Relaxed structures: ScInAl2O6

Biaxial strain was applied to ScInAl2O6 in the (0001) plane. Positive strain is tensile. The atoms and the rest of the lattice relaxed, so that the only stress is the imposed one.

ScInAl2O6 (R3), -1% biaxial strain in the (0001) plane, relaxed in PBEsol (VASP):
{"group": "R3", "cell": {"a": 5.059, "c": 13.357}, "sites": [["Al", "3a", 0, 0, 0.3488], ["Al", "3a", 0, 0, 0.8517], ["In", "3a", 0, 0, 0.1306], ["O", "9b", 0.0592, 0.7159, 0.9235], ["O", "9b", 0.0711, 0.3479, 0.4212], ["Sc", "3a", 0, 0, 0.6346]]}

ScInAl2O6 (R3), -2% biaxial strain in the (0001) plane, relaxed in PBEsol (VASP):
{"group": "R3", "cell": {"a": 5.008, "c": 13.465}, "sites": [["Al", "3a", 0, 0, 0.1489], ["Al", "3a", 0, 0, 0.6516], ["In", "3a", 0, 0, 0.8686], ["O", "9b", 0.0096, 0.6169, 0.4099], ["O", "9b", 0.0139, 0.405, 0.9122], ["Sc", "3a", 0, 0, 0.3646]]}

ScInAl2O6 (R3), -3% biaxial strain in the (0001) plane, relaxed in PBEsol (VASP):
{"group": "R3", "cell": {"a": 4.957, "c": 13.576}, "sites": [["Al", "3a", 0, 0, 0.1495], ["Al", "3a", 0, 0, 0.6521], ["In", "3a", 0, 0, 0.8677], ["O", "9b", 0.0091, 0.6164, 0.4101], ["O", "9b", 0.0133, 0.4055, 0.9123], ["Sc", "3a", 0, 0, 0.3637]]}

ScInAl2O6 (R3), -3% biaxial strain in the (0001) plane, other dimensions held, relaxed in PBEsol (VASP):
{"group": "R3", "cell": {"a": 4.957, "c": 13.253}, "sites": [["Al", "3a", 0, 0, 0.1491], ["Al", "3a", 0, 0, 0.6518], ["In", "3a", 0, 0, 0.8708], ["O", "9b", 0.0089, 0.6139, 0.4092], ["O", "9b", 0.0133, 0.4072, 0.9114], ["Sc", "3a", 0, 0, 0.3665]]}
